Relaxed structures: MgSn5O6

In MgSn5O6 at 2.5 GPa, every Mg atom was replaced by Zn or Cd. Each began in the structure of MgSn5O6, and the atoms and the lattice relaxed at 2.5 GPa within its symmetry.

ZnSn5O6 (Pm), at 2.5 GPa, relaxed in r2SCAN+D3(BJ) (VASP):
{"group": "Pm", "cell": {"a": 4.514, "b": 3.325, "c": 12.127, "beta": 90.01}, "sites": [["O", "1a", 0.071, 0, 0.6719], ["O", "1a", 0.0713, 0, 0.4116], ["O", "1a", 0.1339, 0, 0.0416], ["O", "1b", 0.0716, 0.5, 0.8684], ["O", "1b", 0.0722, 0.5, 0.2148], ["O", "1b", 0.5851, 0.5, 0.5417], ["Sn", "1a", 0.3671, 0, 0.8773], ["Sn", "1a", 0.3676, 0, 0.2058], ["Sn", "1b", 0.7939, 0.5, 0.7085], ["Sn", "1b", 0.7942, 0.5, 0.3749], ["Sn", "1b", 0.839, 0.5, 0.0416], ["Zn", "1a", 0.3331, 0, 0.5419]]}

ZnSn5O6 (Pm), at 2.5 GPa, relaxed in PBE+D3(BJ) (VASP):
{"group": "Pm", "cell": {"a": 4.519, "b": 3.359, "c": 12.237, "beta": 90.02}, "sites": [["O", "1a", 0.8638, 0, 0.0417], ["O", "1a", 0.9223, 0, 0.4093], ["O", "1a", 0.9224, 0, 0.6741], ["O", "1b", 0.4147, 0.5, 0.5416], ["O", "1b", 0.9323, 0.5, 0.2139], ["O", "1b", 0.9333, 0.5, 0.8694], ["Sn", "1a", 0.6335, 0, 0.2068], ["Sn", "1a", 0.6342, 0, 0.8763], ["Sn", "1b", 0.1622, 0.5, 0.0418], ["Sn", "1b", 0.2065, 0.5, 0.3746], ["Sn", "1b", 0.2068, 0.5, 0.7087], ["Zn", "1a", 0.6678, 0, 0.5417]]}

CdSn5O6 (Pm), at 2.5 GPa, relaxed in r2SCAN+D3(BJ) (VASP):
{"group": "Pm", "cell": {"a": 4.544, "b": 3.436, "c": 12.096, "beta": 90.0}, "sites": [["Cd", "1a", 0.6531, 0, 0.4583], ["O", "1a", 0.8902, 0, 0.9583], ["O", "1a", 0.9241, 0, 0.6104], ["O", "1a", 0.9243, 0, 0.3063], ["O", "1b", 0.33, 0.5, 0.4583], ["O", "1b", 0.9404, 0.5, 0.7911], ["O", "1b", 0.9406, 0.5, 0.1255], ["Sn", "1a", 0.6569, 0, 0.7927], ["Sn", "1a", 0.6571, 0, 0.124], ["Sn", "1b", 0.172, 0.5, 0.9583], ["Sn", "1b", 0.2056, 0.5, 0.6343], ["Sn", "1b", 0.2058, 0.5, 0.2824]]}

CdSn5O6 (Pm), at 2.5 GPa, relaxed in PBE+D3(BJ) (VASP):
{"group": "Pm", "cell": {"a": 4.55, "b": 3.464, "c": 12.237, "beta": 90.0}, "sites": [["Cd", "1a", 0.6561, 0, 0.5417], ["O", "1a", 0.8861, 0, 0.0417], ["O", "1a", 0.9199, 0, 0.3892], ["O", "1a", 0.92, 0, 0.6941], ["O", "1b", 0.3349, 0.5, 0.5417], ["O", "1b", 0.9427, 0.5, 0.2084], ["O", "1b", 0.9429, 0.5, 0.875], ["Sn", "1a", 0.6554, 0, 0.2076], ["Sn", "1a", 0.6556, 0, 0.8757], ["Sn", "1b", 0.1723, 0.5, 0.0417], ["Sn", "1b", 0.2069, 0.5, 0.3659], ["Sn", "1b", 0.2071, 0.5, 0.7174]]}
